Relaxed structures: Co2Al3

One point defect at a time was put into Co2Al3: Al vacancy (next to 9 Al and 5 Co); Co vacancy. The perfect cell has 25 atoms. Its lattice was held, and the atoms relaxed.

A neutral Al vacancy (next to 9 Al and 5 Co) in Co2Al3 (I4/mmm), 25-atom cell, spin-polarized, relaxed in r2SCAN:
{"group": "I4", "cell": {"a": 6.555, "c": 14.17}, "sites": [["Al", "2a", 0, 0, 0.6128], ["Al", "2a", 0, 0, 0.8061], ["Al", "8c", 0.0962, 0.2846, 0.1072], ["Al", "8c", 0.0985, 0.3015, 0.4886], ["Al", "8c", 0.1006, 0.3034, 0.3006], ["Co", "2a", 0, 0, 0.2082], ["Co", "2a", 0, 0, 0.4025], ["Co", "8c", 0.099, 0.3021, 0.6972], ["Co", "8c", 0.1011, 0.3003, 0.9018]]}

A neutral Al vacancy (next to 9 Al and 5 Co) in Co2Al3 (I4/mmm), 25-atom cell, spin-polarized, relaxed in PBEsol:
{"group": "I4", "cell": {"a": 6.559, "c": 14.068}, "sites": [["Al", "2a", 0, 0, 0.013], ["Al", "2a", 0, 0, 0.207], ["Al", "8c", 0.0957, 0.2832, 0.5066], ["Al", "8c", 0.0985, 0.3013, 0.8889], ["Al", "8c", 0.101, 0.3036, 0.7004], ["Co", "2a", 0, 0, 0.6089], ["Co", "2a", 0, 0, 0.8027], ["Co", "8c", 0.0986, 0.3023, 0.0969], ["Co", "8c", 0.101, 0.3006, 0.3019]]}

A neutral Co vacancy in Co2Al3 (I4/mmm), 25-atom cell, spin-polarized, relaxed in r2SCAN:
{"group": "I4", "cell": {"a": 6.555, "c": 14.17}, "sites": [["Al", "2a", 0, 0, 0.6079], ["Al", "2a", 0, 0, 0.7976], ["Al", "2a", 0, 0, 0.9831], ["Al", "8c", 0.0978, 0.2831, 0.1147], ["Al", "8c", 0.099, 0.2926, 0.3003], ["Al", "8c", 0.0998, 0.3059, 0.4907], ["Co", "2a", 0, 0, 0.4095], ["Co", "8c", 0.0892, 0.3014, 0.6967], ["Co", "8c", 0.1024, 0.3025, 0.8984]]}

A neutral Co vacancy in Co2Al3 (I4/mmm), 25-atom cell, spin-polarized, relaxed in PBEsol:
{"group": "I4", "cell": {"a": 6.559, "c": 14.068}, "sites": [["Al", "2a", 0, 0, 0.0079], ["Al", "2a", 0, 0, 0.197], ["Al", "2a", 0, 0, 0.3829], ["Al", "8c", 0.0978, 0.2825, 0.5148], ["Al", "8c", 0.0988, 0.2924, 0.7001], ["Al", "8c", 0.0998, 0.3063, 0.8909], ["Co", "2a", 0, 0, 0.81], ["Co", "8c", 0.0899, 0.3017, 0.0969], ["Co", "8c", 0.1026, 0.3023, 0.2982]]}
